Crystal record: Cr4ZnC2P (P-6m2)

The starting structure is a calculated one from the Open Quantum Materials Database.

PBEsol: plane-wave DFT (our DFT code), gave the structure
HSE06: hybrid DFT (our DFT code), at the PBEsol geometry
MACE-MPA-0: machine-learned potential, relaxed for itself

Computing times, on virtual CPUs of a shared AMD EPYC server
Method | k-points | One run
PBEsol (our DFT code) | 15×15×3 | 29 s on 1 CPU
r2SCAN (VASP) | 15×15×3 | not given
HSE06 (our DFT code) | 14×14×3 | 58 s on 6 CPUs
HISS (our DFT code) | 14×14×3 | 64 s on 6 CPUs
MACE-MPA-0 | n/a | under 1 s on 1 CPU
PBEsol+DMFT (w2dynamics) | 14×14×4 | not given
One run is the wall time to compute the 8-atom cell from scratch, at fixed geometry with those k-points, plus any analysis of its bands, orbitals and charges, which differs between methods. DMFT's k-points and times are for primitive cells, which can have fewer atoms, and one run covers its bands and all the iterations of its loop.

The properties listed below are for a state with no moment on Cr. The formation energy's elemental references include diamond-cubic C and orthorhombic P. HSE06 tends to make a metal's bands too wide and its moments too large, so a GGA is often nearer to measurement. The density of states is a broadened average over interpolated bands, and can be 20% or more from the value at the Fermi level itself.

data_Cr4ZnC2P
_symmetry_space_group_name_H-M 'P-6m2'
_symmetry_Int_Tables_number 187
_cell_length_a 2.86
_cell_length_b 2.86
_cell_length_c 11.774
_cell_angle_alpha 90
_cell_angle_beta 90
_cell_angle_gamma 120
loop_
_atom_site_label
_atom_site_fract_x
_atom_site_fract_y
_atom_site_fract_z
C1 0.3333 0.6667 0.2615
P1 0 0 0.5
Cr1 0.6667 0.3333 0.3565
Cr2 0 0 0.1791
Zn1 0.6667 0.3333 0

Formation energy (eV/atom): PBEsol gives −0.204, MACE-MPA-0 gives −0.142
Volume per atom (Å³): PBEsol gives 10.43, MACE-MPA-0 gives 10.79
Bulk modulus (GPa): PBEsol gives 212, MACE-MPA-0 gives 171
Density of states at E_F (states/eV per atom): PBEsol gives 0.77, HSE06 gives 0.42
Shear modulus (GPa): PBEsol gives 121, MACE-MPA-0 gives 95
Debye temperature from elasticity (K): PBEsol gives 651, MACE-MPA-0 gives 582

It has no band gap in PBEsol, and the states at the Fermi level are mainly Cr d. It has none in HSE06 or HISS either. Dynamical mean-field theory (PBEsol+DMFT in w2dynamics; U = 4.5 eV and J = 0.7 eV on Cr d; a static U of 2 eV on P p) describes the paramagnet at 600 K. Such results depend on U and J, and some true Mott insulators stay metals. The paramagnet is a Fermi liquid. It has a mass enhancement of 1.4 and no large unscreened d moment.

At 0 K, PBEsol finds no imaginary vibration at the zone centre.